Relaxed structures: LaIr3

In LaIr3, every La atom was replaced by Ce, Pr or Gd. Each began in the structure of LaIr3, and the atoms and the lattice relaxed within its symmetry.

LaIr3 (R-3m), relaxed in PBEsol (VASP):
{"group": "R-3m", "cell": {"a": 5.347, "c": 26.388}, "sites": [["Ir", "3b", 0, 0, 0.5], ["Ir", "6c", 0, 0, 0.3318], ["Ir", "18h", 0.0039, 0.502, 0.0803], ["La", "3a", 0, 0, 0], ["La", "6c", 0, 0, 0.1399]]}

LaIr3 (R-3m), relaxed in SCAN (VASP):
{"group": "R-3m", "cell": {"a": 5.337, "c": 26.118}, "sites": [["Ir", "3b", 0, 0, 0.5], ["Ir", "6c", 0, 0, 0.3308], ["Ir", "18h", 0.0069, 0.5034, 0.0793], ["La", "3a", 0, 0, 0], ["La", "6c", 0, 0, 0.1402]]}

CeIr3 (R-3m), relaxed in PBEsol (VASP):
{"group": "R-3m", "cell": {"a": 5.263, "c": 26.219}, "sites": [["Ce", "3a", 0, 0, 0], ["Ce", "6c", 0, 0, 0.1391], ["Ir", "3b", 0, 0, 0.5], ["Ir", "6c", 0, 0, 0.3334], ["Ir", "18h", 0.0011, 0.5005, 0.9176]]}

CeIr3 (R-3m), relaxed in SCAN (VASP):
{"group": "R-3m", "cell": {"a": 5.23, "c": 25.964}, "sites": [["Ce", "3a", 0, 0, 0], ["Ce", "6c", 0, 0, 0.1392], ["Ir", "3b", 0, 0, 0.5], ["Ir", "6c", 0, 0, 0.3331], ["Ir", "18h", 0.0002, 0.5001, 0.9183]]}

GdIr3 (R-3m), spin-polarized, relaxed in SCAN (VASP):
{"group": "R-3m", "cell": {"a": 5.234, "c": 25.809}, "sites": [["Gd", "3a", 0, 0, 0], ["Gd", "6c", 0, 0, 0.1398], ["Ir", "3b", 0, 0, 0.5], ["Ir", "6c", 0, 0, 0.332], ["Ir", "18h", 0.0031, 0.5016, 0.081]]}
